Orthorhombic Sn5C4O from first principles

This crystal was modelled from Zr5C4O (Immm) by replacing Zr by Sn.

Method
The DFT code relaxed the cell in r2SCAN, with the DFT code's soft PAW datasets, plane waves to 500 eV, Gaussian smearing of 0.1 eV. A copy was also relaxed with the hybrid HSE06 and PBEsol.

Computing times, on virtual CPUs of a shared AMD EPYC server
Method | k-points | One run
r2SCAN | 11×11×11 | 2.5 min on 1 CPU
PBEsol | 11×11×11 | 99 s on 1 CPU
HSE06 | 10×10×10 | 50 s on 16 CPUs
One run is the wall time to compute the 10-atom cell from scratch, at fixed geometry with those k-points, plus any analysis of its bands, orbitals and charges, which differs between methods.

The formation energy's elemental references include diamond-cubic C. HSE06 tends to make a metal's bands too wide and its moments too large, so a GGA is often nearer to measurement. The density of states is a broadened average over interpolated bands, and can be 20% or more from the value at the Fermi level itself.

Properties
Method | Formation energy (eV/atom) | Volume per atom (Å³) | Bulk modulus (GPa) | Density of states at E_F (states/eV per atom)
r2SCAN | 0.759 | 13.86 | 147 | 0.13
HSE06 | 0.887 | 13.66 | n/a | 0.12
PBEsol | 0.711 | 13.72 | 147 | 0.14

It has no band gap in r2SCAN, and the states at the Fermi level are mainly Sn s, C p and Sn p. It has none in HSE06 either. The machine-learned potential SevenNet-0 has no result, as it relaxes the crystal to another structure.

Stability
At 0 K, PBEsol finds it unstable, with imaginary vibration at the zone centre (down to 102i cm⁻¹). In r2SCAN it is unstable against its elements.

Structure
The crystal is orthorhombic (Immm). Its primitive cell in JSON:
{"lattice_angstrom": [[-3.4226, 0.0, 0.0], [0.0, 4.7098, 0.0], [1.7113, -2.3549, -8.6003]], "species": ["C", "C", "C", "C", "O", "Sn", "Sn", "Sn", "Sn", "Sn"], "fractional": [[0.4068, 0.9068, 0.8135], [0.5932, 0.0932, 0.1865], [0.199, 0.699, 0.398], [0.801, 0.301, 0.602], [0.0, 0.5, 0.0], [0.0, 0.0, 0.0], [0.8001, 0.8001, 0.6003], [0.1999, 0.1999, 0.3997], [0.6075, 0.6075, 0.215], [0.3925, 0.3925, 0.785]]}